Relaxed structures from a DFT study of P on Ta's site in Ta3N5 (Cmcm)

They can include metastable forms and reference structures, such as a clean host or a free molecule. Learned potentials proposed many of the starting structures, and made any amorphous part.

A periodic cell (N50PTa29, charge +3, net moment 1 μB), relaxed in HSE06:
80
Lattice="0 -10.2616 0 0 0 10.2984 -9.6807 -5.1308 0" pbc="T T T"
Ta -7.777 -11.623 0.608
Ta -3.924 -11.645 0.594
Ta -9.672 -6.537 0.626
Ta -5.795 -6.505 0.604
N -5.853 -12.256 0.739
Ta -1.971 -6.484 0.661
N -1.961 -1.974 0.733
N -7.737 -7.125 0.755
N -3.884 -7.112 0.762
N -0.03 -7.098 0.806
N -7.73 -9.783 1.201
N -3.875 -9.786 1.197
N -5.848 -4.65 1.19
N -1.941 -4.617 1.215
N -0.035 -9.797 1.292
Ta -1.995 -3.069 2.541
N -7.76 -12.719 2.566
Ta -3.89 -8.298 2.591
Ta -7.731 -8.25 2.557
Ta -0.025 -8.199 2.637
N -5.793 -7.571 2.575
N -1.986 -7.551 2.554
Ta -5.847 -3.128 2.569
N -3.911 -2.416 2.554
N -0.009 -2.384 2.574
N -7.77 -9.788 3.905
N -3.933 -9.815 3.913
N -5.777 -4.685 3.901
N -1.986 -4.583 3.885
N -9.625 -14.814 4.17
N -0.046 -6.954 4.248
N -5.855 -12.309 4.413
N -7.728 -7.153 4.365
Ta -1.919 -6.372 4.384
N -1.964 -1.991 4.393
Ta -7.805 -11.622 4.475
Ta -3.917 -11.646 4.529
N -3.818 -7.213 4.494
Ta -5.804 -6.511 4.494
Ta -0.002 -1.459 4.492
P -9.235 -14.431 5.712
Ta -5.817 -3.794 5.748
Ta -7.837 -8.926 5.75
Ta -4.104 -8.884 5.769
Ta -1.981 -3.721 5.794
N -7.86 -13.573 5.928
N -5.89 -8.404 5.9
N -3.895 -3.186 5.919
N -0.033 -3.071 5.873
N -7.809 -10.787 6.321
N -5.837 -5.664 6.323
N -1.955 -5.656 6.266
N -3.878 -10.759 6.351
N -9.356 -5.644 6.353
N -0.699 -8.347 6.573
N -3.834 -7.826 7.563
N -0.098 -7.643 7.558
N -5.843 -12.932 7.662
Ta -7.704 -12.246 7.726
Ta -3.877 -12.247 7.706
N -7.747 -7.844 7.707
Ta -5.836 -7.123 7.747
N -1.931 -2.668 7.707
Ta -9.653 -7.08 7.75
Ta -2.025 -6.945 7.804
N -7.776 -10.743 9.067
N -3.882 -10.737 9.068
N -5.816 -5.615 9.057
N -2.041 -5.557 9.102
N -0.037 -0.453 9.101
N -7.825 -13.424 9.475
N -9.677 -8.251 9.534
N -5.781 -8.285 9.496
N -1.931 -8.251 9.519
N -3.915 -3.146 9.511
Ta -7.738 -8.883 9.668
Ta -3.852 -8.904 9.7
Ta -5.856 -3.755 9.684
Ta -1.967 -3.675 9.702
Ta -0.049 -8.914 9.84

A periodic cell (N50PTa29, charge +2), relaxed in HSE06:
80
Lattice="0 -10.2616 0 0 0 10.2984 -9.6807 -5.1308 0" pbc="T T T"
Ta -7.767 -11.632 0.613
Ta -3.908 -11.646 0.585
Ta -9.677 -6.498 0.63
Ta -5.796 -6.506 0.603
Ta -1.964 -6.486 0.623
N -5.836 -12.249 0.747
N -1.952 -1.97 0.733
N -7.741 -7.114 0.756
N -3.884 -7.113 0.755
N -0.028 -7.099 0.786
N -7.731 -9.775 1.204
N -3.876 -9.787 1.196
N -5.83 -4.652 1.191
N -1.974 -4.621 1.204
N -0.031 -9.793 1.297
Ta -1.992 -3.07 2.532
N -7.759 -12.726 2.557
Ta -3.889 -8.295 2.586
Ta -7.742 -8.244 2.558
Ta -0.04 -8.21 2.614
N -5.793 -7.566 2.572
N -1.99 -7.556 2.553
Ta -5.847 -3.129 2.567
N -3.908 -2.414 2.557
N -0.011 -2.39 2.578
N -7.764 -9.782 3.91
N -3.927 -9.815 3.911
N -5.787 -4.682 3.9
N -1.987 -4.582 3.88
N -0.031 -9.652 4.21
N -0.041 -6.92 4.207
N -5.862 -12.31 4.412
N -7.728 -7.133 4.36
Ta -1.905 -6.37 4.386
N -1.966 -1.984 4.391
Ta -7.817 -11.629 4.479
Ta -3.918 -11.649 4.526
N -3.815 -7.211 4.491
Ta -5.803 -6.503 4.493
Ta -0.004 -1.437 4.499
Ta -7.836 -8.924 5.745
P -9.333 -14.389 5.765
Ta -4.106 -8.89 5.768
Ta -5.852 -3.782 5.761
Ta -1.989 -3.717 5.789
N -7.91 -13.546 5.92
N -5.888 -8.401 5.897
N -3.906 -3.194 5.908
N -0.034 -3.068 5.868
N -7.8 -10.777 6.329
N -3.892 -10.765 6.349
N -5.849 -5.658 6.325
N -1.962 -5.647 6.274
N -9.337 -5.643 6.35
N -0.773 -8.382 6.645
N -3.816 -7.828 7.553
N -5.85 -12.961 7.654
Ta -3.885 -12.263 7.702
Ta -7.741 -12.245 7.739
N -7.739 -7.834 7.702
Ta -9.643 -7.077 7.739
Ta -5.826 -7.127 7.743
Ta -1.954 -7.017 7.74
N -1.93 -2.667 7.69
N -0.027 -7.748 7.755
N -7.778 -10.736 9.071
N -3.888 -10.743 9.059
N -5.81 -5.614 9.054
N -1.913 -5.579 9.08
N -0.029 -0.45 9.097
N -7.781 -13.404 9.53
N -9.673 -8.256 9.523
N -5.783 -8.28 9.491
N -1.953 -8.265 9.537
N -3.899 -3.15 9.505
Ta -7.744 -8.88 9.674
Ta -3.851 -8.905 9.697
Ta -5.841 -3.753 9.681
Ta -1.942 -3.712 9.68
Ta -0.039 -8.879 9.76

A periodic cell (N50PTa29, charge +1, net moment 1 μB), relaxed in HSE06:
80
Lattice="0 -10.2616 0 0 0 10.2984 -9.6807 -5.1308 0" pbc="T T T"
Ta -7.719 -11.63 0.633
Ta -3.878 -11.647 0.593
Ta -9.678 -6.5 0.609
Ta -5.794 -6.515 0.596
Ta -1.953 -6.499 0.632
N -5.798 -12.25 0.77
N -7.743 -7.111 0.763
N -3.88 -7.122 0.761
N 0 -7.084 0.771
N -1.936 -1.981 0.766
N -7.733 -9.764 1.214
N -3.868 -9.795 1.199
N -5.813 -4.664 1.203
N -1.953 -4.635 1.214
N -0.005 -9.794 1.279
Ta -0.011 -8.253 2.518
N -1.948 -7.583 2.55
N -7.738 -12.71 2.555
Ta -3.857 -8.283 2.574
Ta -7.732 -8.246 2.565
N -5.79 -7.585 2.583
Ta -5.842 -3.148 2.574
Ta -1.964 -3.114 2.565
N -3.892 -2.454 2.589
N 0 -2.4 2.598
N -7.782 -9.782 3.925
N -3.854 -9.812 3.924
N -5.829 -4.682 3.926
N -1.894 -4.651 3.926
N -9.667 -14.817 4.072
N -0.002 -6.92 4.226
N -5.855 -12.304 4.438
N -3.829 -7.176 4.438
N -7.72 -7.128 4.394
N -1.96 -1.994 4.394
Ta -3.891 -11.654 4.513
Ta -9.675 -6.545 4.492
Ta -5.785 -6.518 4.519
Ta -7.749 -11.607 4.552
Ta -1.926 -6.476 4.556
P -9.665 -14.273 5.641
Ta -7.748 -8.871 5.779
Ta -3.873 -8.908 5.785
Ta -5.853 -3.779 5.788
Ta -1.954 -3.738 5.78
N -8.157 -13.464 5.906
N -5.774 -8.369 5.907
N -1.466 -8.311 5.907
N -3.916 -3.228 5.903
N -0.001 -3.05 5.88
N -9.675 -5.514 6.34
N -3.85 -10.773 6.353
N -7.71 -10.742 6.363
N -5.836 -5.643 6.351
N -1.985 -5.61 6.361
N -5.871 -13.014 7.645
N -3.804 -7.882 7.636
Ta -3.892 -12.297 7.707
N -7.74 -7.793 7.69
Ta -5.776 -7.17 7.719
Ta -9.675 -7.035 7.709
N -1.94 -2.658 7.687
Ta -7.809 -12.245 7.758
Ta -1.846 -7.117 7.756
N -9.67 -12.741 8.034
N -3.892 -10.761 9.065
N -7.737 -10.726 9.096
N -9.674 -5.572 9.103
N -5.78 -5.632 9.063
N -1.932 -5.597 9.092
N -5.798 -8.285 9.499
N -3.879 -3.155 9.503
N 0 -3.113 9.496
N -7.713 -13.411 9.576
N -1.957 -8.288 9.561
Ta -9.678 -13.962 9.702
Ta -7.756 -8.876 9.676
Ta -3.864 -8.909 9.676
Ta -5.815 -3.782 9.678
Ta -1.934 -3.749 9.677

A periodic cell (N50PTa29), relaxed in HSE06:
80
Lattice="0 -10.2616 0 0 0 10.2984 -9.6807 -5.1308 0" pbc="T T T"
Ta -7.723 -11.631 0.628
Ta -3.881 -11.644 0.594
Ta -9.68 -6.487 0.621
Ta -5.796 -6.51 0.597
Ta -1.953 -6.498 0.628
N -5.799 -12.249 0.765
N -7.744 -7.107 0.763
N -3.885 -7.121 0.759
N -0.004 -7.073 0.769
N -1.94 -1.977 0.765
N -7.733 -9.762 1.215
N -3.876 -9.795 1.204
N -5.811 -4.662 1.208
N -1.956 -4.633 1.217
N -0.002 -9.793 1.279
N -7.726 -12.714 2.539
N -1.966 -7.588 2.538
Ta -3.868 -8.281 2.579
Ta -7.732 -8.242 2.574
Ta -0.018 -8.214 2.558
N -5.792 -7.57 2.584
Ta -5.843 -3.148 2.584
Ta -1.977 -3.113 2.582
N -3.898 -2.439 2.589
N -0.005 -2.408 2.6
N -7.713 -9.763 3.929
N -3.857 -9.814 3.928
N -5.827 -4.683 3.93
N -1.965 -4.636 3.929
N -9.679 -14.814 4.083
N 0 -6.9 4.144
N -5.87 -12.303 4.439
N -3.815 -7.173 4.434
N -7.718 -7.111 4.392
N -1.965 -1.98 4.395
Ta -3.912 -11.66 4.529
Ta -7.813 -11.613 4.517
Ta -9.676 -6.559 4.496
Ta -5.766 -6.527 4.532
Ta -1.864 -6.487 4.521
P -9.678 -14.291 5.657
Ta -7.716 -8.875 5.769
Ta -3.787 -8.906 5.779
Ta -5.905 -3.774 5.783
Ta -1.964 -3.742 5.77
N -8.133 -13.505 5.925
N -5.75 -8.356 5.912
N -1.529 -8.371 5.926
N -9.675 -8.188 5.878
N -3.923 -3.223 5.91
N -1.913 -5.618 6.347
N -9.68 -5.53 6.345
N -3.837 -10.767 6.361
N -7.763 -10.747 6.35
N -5.834 -5.636 6.358
N -5.873 -13.001 7.65
Ta -3.886 -12.303 7.704
Ta -7.815 -12.248 7.745
N -3.797 -7.872 7.653
N -7.733 -7.794 7.695
Ta -5.768 -7.174 7.708
Ta -1.835 -7.12 7.748
Ta -9.668 -7.05 7.712
N -1.934 -2.659 7.691
N -9.67 -12.763 8.019
N -3.893 -10.758 9.064
N -7.736 -10.724 9.088
N -9.673 -5.576 9.102
N -5.779 -5.628 9.062
N -1.938 -5.595 9.087
N -9.679 -8.253 9.5
N -5.795 -8.285 9.502
N -3.88 -3.156 9.503
N -7.716 -13.411 9.579
N -1.952 -8.287 9.571
Ta -9.679 -13.969 9.716
Ta -7.753 -8.875 9.675
Ta -3.86 -8.903 9.675
Ta -5.819 -3.778 9.679
Ta -1.934 -3.748 9.681

A periodic cell (N50PTa29, charge -1, net moment 1 μB), relaxed in HSE06:
80
Lattice="0 -10.2616 0 0 0 10.2984 -9.6807 -5.1308 0" pbc="T T T"
Ta -7.729 -11.643 0.631
Ta -3.874 -11.623 0.611
Ta -5.824 -6.496 0.618
Ta -1.961 -6.488 0.61
Ta -0.02 -1.337 0.634
N -5.802 -12.237 0.77
N -7.77 -7.098 0.772
N -3.895 -7.098 0.763
N -0.012 -7.089 0.777
N -1.947 -1.964 0.779
N -7.752 -9.782 1.224
N -3.891 -9.78 1.222
N -5.81 -4.643 1.216
N -1.947 -4.636 1.227
N -0.031 -9.778 1.284
N -7.728 -12.695 2.555
Ta -7.746 -8.254 2.563
Ta -3.892 -8.252 2.576
Ta -0.024 -8.211 2.58
N -5.824 -7.568 2.556
N -1.963 -7.593 2.57
Ta -5.826 -3.125 2.595
Ta -1.983 -3.131 2.592
N -3.888 -2.435 2.587
N -0.011 -2.427 2.592
N -7.723 -9.786 3.931
N -3.899 -9.779 3.932
N -5.816 -4.664 3.934
N -1.982 -4.631 3.957
N -9.494 -14.85 4.08
N -0.005 -6.981 4.247
N -5.833 -12.27 4.424
N -7.728 -7.153 4.368
N -3.893 -7.113 4.366
N -1.947 -1.926 4.384
Ta -7.793 -11.623 4.518
Ta -3.893 -11.609 4.549
Ta -9.671 -6.575 4.491
Ta -5.805 -6.519 4.541
Ta -1.899 -6.554 4.591
P -9.269 -14.38 5.663
Ta -7.734 -8.894 5.771
Ta -3.839 -8.845 5.78
Ta -5.795 -3.773 5.775
Ta -1.938 -3.76 5.751
N -7.843 -13.54 5.92
N -5.821 -8.282 5.924
N -9.674 -8.209 5.879
N -1.991 -8.177 5.932
N -3.866 -3.176 5.926
N -9.421 -5.605 6.345
N -7.766 -10.773 6.356
N -3.856 -10.737 6.368
N -5.802 -5.622 6.369
N -1.868 -5.576 6.402
N -5.832 -12.97 7.691
Ta -3.868 -12.262 7.716
N -7.757 -7.857 7.73
Ta -5.811 -7.158 7.736
Ta -1.899 -7.164 7.681
Ta -9.66 -7.078 7.742
N -1.921 -2.629 7.724
Ta -7.794 -12.265 7.758
N -3.907 -7.843 7.756
N 0 -7.702 7.92
N -7.75 -10.737 9.091
N -3.897 -10.735 9.082
N -5.827 -5.611 9.076
N -1.969 -5.594 9.1
N -0.017 -0.449 9.1
N -3.876 -3.142 9.522
N -0.008 -3.127 9.531
N -7.73 -13.411 9.577
N -5.837 -8.275 9.554
N -1.966 -8.283 9.56
Ta -7.772 -8.886 9.688
Ta -3.894 -8.877 9.681
Ta -0.03 -8.829 9.685
Ta -5.814 -3.758 9.677
Ta -1.944 -3.752 9.675

A periodic cell (N50PTa29, charge -2), relaxed in HSE06:
80
Lattice="0 -10.2616 0 0 0 10.2984 -9.6807 -5.1308 0" pbc="T T T"
Ta -7.736 -11.639 0.617
Ta -3.87 -11.627 0.613
Ta -5.827 -6.499 0.624
Ta -1.951 -6.484 0.616
Ta -0.016 -1.344 0.623
N -5.803 -12.238 0.769
N -7.768 -7.097 0.773
N -3.892 -7.094 0.766
N -0.009 -7.089 0.771
N -1.945 -1.962 0.777
N -7.752 -9.788 1.227
N -3.895 -9.783 1.225
N -5.803 -4.644 1.218
N -1.941 -4.633 1.231
N -0.034 -9.781 1.268
N -7.731 -12.701 2.56
Ta -7.759 -8.264 2.566
Ta -3.897 -8.25 2.571
Ta -0.014 -8.236 2.596
N -5.83 -7.574 2.55
N -1.958 -7.597 2.573
Ta -5.818 -3.118 2.592
Ta -1.961 -3.125 2.602
N -3.879 -2.43 2.587
N -0.007 -2.442 2.578
N -7.74 -9.802 3.935
N -3.902 -9.774 3.932
N -5.814 -4.66 3.929
N -9.464 -14.871 4.043
N -1.968 -4.628 3.955
N -3.908 -7.098 4.345
N -0.01 -7.019 4.283
N -5.817 -12.268 4.411
N -7.724 -7.16 4.362
N -1.929 -1.914 4.388
Ta -7.792 -11.658 4.529
Ta -9.643 -6.524 4.513
Ta -5.815 -6.51 4.542
Ta -3.876 -11.609 4.553
Ta -1.915 -6.561 4.595
P -9.359 -14.31 5.694
Ta -1.928 -3.753 5.748
Ta -7.75 -8.91 5.758
Ta -3.873 -8.839 5.775
Ta -5.801 -3.765 5.768
N -7.796 -13.524 5.923
N -9.668 -8.275 5.894
N -5.832 -8.271 5.926
N -2.068 -8.135 5.937
N -3.859 -3.156 5.923
N -9.379 -5.642 6.33
N -7.749 -10.779 6.362
N -3.868 -10.732 6.373
N -5.799 -5.62 6.369
N -1.887 -5.569 6.402
N -5.811 -12.975 7.708
Ta -7.786 -12.29 7.727
Ta -3.862 -12.26 7.713
N -7.752 -7.86 7.74
Ta -5.82 -7.152 7.739
Ta -1.916 -7.156 7.681
Ta -9.647 -7.071 7.713
N -1.915 -2.622 7.726
N -3.924 -7.841 7.778
N -0.006 -7.694 7.912
N -7.747 -10.742 9.09
N -3.894 -10.731 9.086
N -5.827 -5.607 9.08
N -1.969 -5.592 9.104
N -0.018 -0.448 9.093
N -3.867 -3.14 9.529
N -0.006 -3.134 9.539
N -7.728 -13.417 9.568
N -5.842 -8.275 9.566
N -1.97 -8.28 9.561
Ta -7.778 -8.895 9.681
Ta -3.901 -8.873 9.68
Ta -0.03 -8.826 9.676
Ta -5.808 -3.752 9.676
Ta -1.937 -3.751 9.676

A periodic cell (N50PTa29, charge +1, net moment 1 μB), relaxed in HSE06:
80
Lattice="0 -10.2616 0 0 0 10.2984 -9.6807 -5.1308 0" pbc="T T T"
Ta -7.721 -11.628 0.63
Ta -3.88 -11.646 0.588
Ta -9.678 -6.496 0.608
Ta -5.793 -6.516 0.6
Ta -1.955 -6.501 0.626
N -5.8 -12.249 0.77
N -7.743 -7.111 0.762
N -3.88 -7.124 0.758
N -0.001 -7.085 0.775
N -1.937 -1.979 0.762
N -7.733 -9.764 1.214
N -3.868 -9.794 1.199
N -5.812 -4.664 1.203
N -1.957 -4.637 1.209
N -0.009 -9.793 1.278
Ta -0.019 -8.25 2.526
N -7.745 -12.698 2.563
Ta -3.864 -8.289 2.578
Ta -7.733 -8.248 2.564
N -5.792 -7.582 2.582
N -1.955 -7.582 2.552
Ta -5.843 -3.144 2.574
Ta -1.968 -3.112 2.561
N -3.897 -2.454 2.586
N 0 -2.402 2.595
N -7.777 -9.787 3.925
N -3.866 -9.818 3.919
N -5.83 -4.683 3.921
N -1.904 -4.645 3.917
N -9.629 -14.826 4.068
N -0.018 -6.942 4.236
N -5.858 -12.309 4.44
N -3.835 -7.183 4.446
N -7.722 -7.132 4.392
N -1.96 -1.994 4.39
Ta -3.893 -11.657 4.517
Ta -7.758 -11.616 4.542
Ta -9.674 -6.553 4.489
Ta -5.792 -6.512 4.514
Ta -1.93 -6.464 4.537
P -9.616 -14.287 5.635
Ta -7.766 -8.881 5.776
Ta -3.914 -8.897 5.782
Ta -5.873 -3.78 5.789
Ta -1.965 -3.738 5.78
N -8.109 -13.495 5.914
N -5.79 -8.385 5.908
N -1.399 -8.306 5.895
N -3.917 -3.228 5.902
N -0.005 -3.056 5.879
N -5.838 -5.65 6.348
N -9.658 -5.521 6.337
N -7.744 -10.75 6.358
N -3.859 -10.772 6.35
N -1.98 -5.614 6.351
N -5.865 -13.013 7.65
N -3.795 -7.88 7.62
Ta -3.891 -12.294 7.699
N -7.737 -7.792 7.691
Ta -5.779 -7.165 7.727
Ta -1.83 -7.115 7.748
Ta -9.672 -7.037 7.708
N -1.938 -2.662 7.684
Ta -7.806 -12.25 7.756
N -9.66 -12.742 8.036
N -3.89 -10.761 9.061
N -7.728 -10.727 9.093
N -9.673 -5.574 9.1
N -5.777 -5.63 9.063
N -1.925 -5.597 9.085
N -5.792 -8.286 9.497
N -9.677 -8.246 9.495
N -3.877 -3.152 9.505
N -7.713 -13.413 9.583
N -1.954 -8.286 9.557
Ta -9.676 -13.966 9.704
Ta -7.752 -8.877 9.675
Ta -3.858 -8.912 9.677
Ta -5.814 -3.777 9.678
Ta -1.933 -3.746 9.674

A periodic cell (N50PTa29, charge +4), relaxed in DD-RSH-CAM:
80
Lattice="0 -10.2616 0 0 0 10.2984 -9.6807 -5.1308 0" pbc="T T T"
Ta -7.751 -11.592 0.632
Ta -3.897 -11.64 0.619
Ta -9.669 -6.534 0.634
Ta -5.799 -6.495 0.627
Ta -1.973 -6.482 0.675
N -5.834 -12.239 0.774
N -7.737 -7.126 0.786
N -3.89 -7.099 0.785
N -0.014 -7.089 0.751
N -1.949 -1.982 0.762
N -7.741 -9.762 1.228
N -3.857 -9.774 1.216
N -5.846 -4.639 1.221
N -1.936 -4.618 1.219
N -9.644 -14.921 1.253
Ta -0.012 -8.254 2.461
N -1.958 -7.517 2.548
N -7.783 -12.676 2.595
Ta -3.89 -8.285 2.599
Ta -7.764 -8.246 2.6
N -5.804 -7.582 2.612
Ta -5.847 -3.113 2.576
Ta -1.975 -3.077 2.575
N -3.908 -2.419 2.594
N -0.02 -2.344 2.614
N -7.874 -9.825 3.938
N -3.945 -9.806 3.925
N -5.781 -4.657 3.931
N -1.961 -4.627 3.9
N -0.323 -9.635 4.025
N -7.76 -7.095 4.391
Ta -1.966 -6.425 4.407
N -1.963 -2.017 4.428
N -5.874 -12.276 4.458
Ta -7.776 -11.682 4.545
Ta -3.895 -11.637 4.544
N -0.091 -7.338 4.463
N -3.829 -7.189 4.5
Ta -5.838 -6.487 4.496
Ta -0.033 -1.318 4.524
N -0.559 -8.604 5.002
Ta -7.866 -8.918 5.761
Ta -4.119 -8.886 5.764
Ta -5.788 -3.799 5.785
Ta -1.953 -3.737 5.807
N -5.91 -8.406 5.92
N -3.869 -3.197 5.942
N -0.037 -2.986 5.896
N -7.801 -13.557 6.014
N -5.822 -5.656 6.344
N -1.857 -5.719 6.28
P -9.278 -14.149 6.36
N -7.869 -10.775 6.356
N -3.858 -10.745 6.364
N -9.491 -5.479 6.405
N -3.763 -7.783 7.537
N -0.074 -8.025 7.589
N -5.81 -12.876 7.706
Ta -3.844 -12.229 7.729
N -7.745 -7.796 7.726
N -1.918 -2.683 7.723
Ta -7.656 -12.225 7.781
Ta -9.658 -7.068 7.764
Ta -5.831 -7.11 7.763
Ta -1.957 -6.995 7.827
N -7.728 -10.717 9.09
N -3.85 -10.729 9.094
N -5.812 -5.603 9.086
N -1.968 -5.579 9.086
N -0.042 -0.463 9.118
N -7.779 -13.407 9.498
N -5.764 -8.272 9.497
N -9.669 -8.243 9.536
N -3.891 -3.139 9.535
N -1.928 -8.24 9.554
Ta -7.729 -8.855 9.69
Ta -3.84 -8.899 9.727
Ta -0.017 -8.891 9.721
Ta -5.824 -3.744 9.71
Ta -1.952 -3.694 9.712

A periodic cell (N50PTa29, charge +3, net moment 1 μB), relaxed in DD-RSH-CAM:
80
Lattice="0 -10.2616 0 0 0 10.2984 -9.6807 -5.1308 0" pbc="T T T"
Ta -7.778 -11.623 0.608
Ta -3.925 -11.646 0.595
Ta -9.671 -6.538 0.629
Ta -5.795 -6.505 0.606
N -5.854 -12.257 0.741
Ta -1.971 -6.485 0.663
N -1.961 -1.977 0.734
N -7.737 -7.126 0.756
N -3.885 -7.112 0.764
N -0.031 -7.1 0.808
N -7.732 -9.784 1.2
N -3.876 -9.787 1.196
N -5.848 -4.65 1.19
N -1.941 -4.618 1.214
N -0.035 -9.798 1.292
Ta -1.996 -3.072 2.541
N -7.761 -12.721 2.567
Ta -7.732 -8.252 2.557
Ta -3.891 -8.301 2.592
Ta -0.025 -8.201 2.638
N -5.794 -7.572 2.575
N -1.987 -7.554 2.555
Ta -5.849 -3.13 2.57
N -3.912 -2.418 2.554
N -0.009 -2.383 2.575
N -7.77 -9.789 3.906
N -3.937 -9.816 3.912
N -5.776 -4.686 3.901
N -1.985 -4.583 3.885
N -9.618 -14.813 4.175
N -0.047 -6.955 4.247
N -5.855 -12.31 4.412
N -7.729 -7.154 4.363
Ta -1.921 -6.372 4.383
N -1.964 -1.99 4.392
Ta -7.806 -11.622 4.474
Ta -3.917 -11.646 4.528
N -3.821 -7.214 4.493
Ta -5.806 -6.51 4.492
Ta -0.001 -1.458 4.492
P -9.228 -14.432 5.713
Ta -5.816 -3.793 5.749
Ta -7.838 -8.926 5.752
Ta -4.109 -8.884 5.769
Ta -1.981 -3.72 5.796
N -7.857 -13.574 5.929
N -5.893 -8.401 5.901
N -3.893 -3.185 5.92
N -0.033 -3.067 5.874
N -7.81 -10.787 6.32
N -3.882 -10.758 6.35
N -5.836 -5.663 6.321
N -1.955 -5.656 6.265
N -9.352 -5.64 6.354
N -0.692 -8.352 6.571
N -3.832 -7.825 7.56
N -0.097 -7.647 7.556
N -5.844 -12.929 7.661
Ta -7.705 -12.246 7.726
Ta -3.878 -12.244 7.706
N -7.747 -7.842 7.708
Ta -5.835 -7.119 7.749
N -1.931 -2.664 7.707
Ta -9.651 -7.075 7.751
Ta -2.019 -6.944 7.804
N -7.776 -10.742 9.067
N -3.882 -10.736 9.069
N -5.817 -5.613 9.058
N -2.042 -5.558 9.101
N -0.036 -0.453 9.102
N -7.825 -13.423 9.474
N -5.781 -8.283 9.494
N -1.931 -8.25 9.52
N -9.677 -8.249 9.531
N -3.915 -3.146 9.509
Ta -7.738 -8.882 9.666
Ta -3.852 -8.904 9.7
Ta -5.856 -3.754 9.684
Ta -1.967 -3.676 9.7
Ta -0.05 -8.915 9.838

A periodic cell (N50PTa29, charge +2), relaxed in DD-RSH-CAM:
80
Lattice="0 -10.2616 0 0 0 10.2984 -9.6807 -5.1308 0" pbc="T T T"
Ta -7.767 -11.632 0.614
Ta -3.908 -11.646 0.586
Ta -9.677 -6.499 0.632
Ta -5.795 -6.506 0.604
Ta -1.964 -6.487 0.625
N -5.837 -12.25 0.748
N -1.952 -1.972 0.733
N -7.741 -7.115 0.758
N -3.884 -7.114 0.756
N -0.028 -7.101 0.787
N -7.732 -9.776 1.204
N -3.877 -9.788 1.195
N -5.83 -4.653 1.191
N -1.974 -4.622 1.203
N -0.031 -9.794 1.296
Ta -1.992 -3.073 2.532
N -7.76 -12.728 2.557
Ta -3.89 -8.297 2.587
Ta -7.743 -8.246 2.558
Ta -0.041 -8.213 2.615
N -5.794 -7.568 2.572
N -1.99 -7.559 2.553
Ta -5.848 -3.131 2.567
N -3.908 -2.416 2.556
N -0.011 -2.39 2.579
N -7.765 -9.783 3.911
N -3.929 -9.816 3.911
N -5.786 -4.682 3.9
N -1.986 -4.583 3.88
N -0.027 -9.651 4.214
N -0.041 -6.921 4.207
N -5.863 -12.311 4.411
N -7.729 -7.134 4.359
Ta -1.905 -6.371 4.386
N -1.966 -1.983 4.389
Ta -7.818 -11.629 4.478
Ta -3.918 -11.65 4.524
N -3.817 -7.212 4.489
Ta -5.804 -6.502 4.492
Ta -0.004 -1.435 4.499
Ta -7.838 -8.924 5.746
P -9.328 -14.388 5.767
Ta -4.112 -8.889 5.769
Ta -5.851 -3.782 5.761
Ta -1.989 -3.717 5.79
N -7.907 -13.545 5.922
N -5.892 -8.398 5.898
N -3.905 -3.193 5.909
N -0.034 -3.064 5.869
N -7.802 -10.777 6.329
N -3.894 -10.764 6.348
N -5.849 -5.658 6.324
N -1.959 -5.646 6.274
N -9.336 -5.639 6.351
N -0.77 -8.385 6.646
N -3.814 -7.827 7.551
N -5.85 -12.958 7.653
Ta -3.884 -12.26 7.702
Ta -7.741 -12.243 7.739
N -7.739 -7.832 7.702
Ta -9.642 -7.072 7.739
Ta -5.825 -7.124 7.743
Ta -1.95 -7.015 7.739
N -1.93 -2.664 7.69
N -0.025 -7.747 7.753
N -7.778 -10.736 9.071
N -3.887 -10.742 9.059
N -5.81 -5.613 9.055
N -1.915 -5.58 9.08
N -0.028 -0.45 9.099
N -7.781 -13.403 9.528
N -9.673 -8.255 9.52
N -5.783 -8.279 9.49
N -1.953 -8.264 9.535
N -3.899 -3.149 9.503
Ta -7.745 -8.88 9.672
Ta -3.851 -8.905 9.697
Ta -5.841 -3.753 9.68
Ta -1.942 -3.712 9.678
Ta -0.039 -8.879 9.758

A periodic cell (N50PTa29, charge +1, net moment 1 μB), relaxed in DD-RSH-CAM:
80
Lattice="0 -10.2616 0 0 0 10.2984 -9.6807 -5.1308 0" pbc="T T T"
Ta -7.718 -11.631 0.634
Ta -3.876 -11.648 0.594
Ta -9.677 -6.501 0.611
Ta -5.794 -6.516 0.597
Ta -1.953 -6.5 0.633
N -5.797 -12.251 0.771
N -7.744 -7.113 0.765
N -3.881 -7.123 0.761
N 0 -7.085 0.772
N -1.935 -1.983 0.767
N -7.733 -9.765 1.214
N -3.867 -9.797 1.198
N -5.814 -4.666 1.202
N -1.952 -4.637 1.213
N -0.005 -9.795 1.281
Ta -0.012 -8.256 2.517
N -1.948 -7.587 2.549
N -7.738 -12.715 2.554
Ta -3.857 -8.286 2.574
Ta -7.732 -8.249 2.565
N -5.79 -7.588 2.583
Ta -5.843 -3.152 2.574
Ta -1.964 -3.118 2.565
N -3.891 -2.457 2.589
N 0 -2.4 2.599
N -7.784 -9.784 3.925
N -3.857 -9.814 3.924
N -5.826 -4.684 3.926
N -1.894 -4.653 3.926
N -9.666 -14.814 4.077
N -0.001 -6.915 4.222
N -5.855 -12.306 4.436
N -3.829 -7.178 4.437
N -7.72 -7.129 4.392
N -1.96 -1.995 4.393
Ta -3.891 -11.654 4.51
Ta -9.675 -6.542 4.49
Ta -5.785 -6.518 4.517
Ta -7.747 -11.607 4.553
Ta -1.927 -6.477 4.558
P -9.664 -14.271 5.642
Ta -7.751 -8.869 5.78
Ta -3.883 -8.908 5.788
Ta -5.848 -3.779 5.79
Ta -1.953 -3.737 5.78
N -8.161 -13.46 5.909
N -5.778 -8.369 5.908
N -1.458 -8.306 5.91
N -3.913 -3.228 5.904
N -0.001 -3.045 5.88
N -9.674 -5.509 6.341
N -3.853 -10.773 6.352
N -7.708 -10.74 6.364
N -5.835 -5.643 6.35
N -1.987 -5.609 6.361
N -5.87 -13.014 7.644
N -3.806 -7.882 7.633
Ta -3.89 -12.295 7.707
N -7.741 -7.791 7.69
Ta -5.777 -7.167 7.72
Ta -9.675 -7.028 7.709
N -1.939 -2.656 7.686
Ta -7.809 -12.243 7.756
Ta -1.845 -7.117 7.754
N -9.669 -12.737 8.039
N -3.892 -10.761 9.066
N -7.737 -10.726 9.096
N -9.673 -5.57 9.106
N -5.781 -5.632 9.063
N -1.932 -5.598 9.091
N -5.799 -8.284 9.497
N -3.878 -3.154 9.502
N 0 -3.111 9.495
N -7.712 -13.411 9.575
N -1.958 -8.289 9.558
Ta -9.679 -13.961 9.7
Ta -7.758 -8.877 9.675
Ta -3.865 -8.909 9.675
Ta -5.815 -3.783 9.677
Ta -1.933 -3.75 9.676
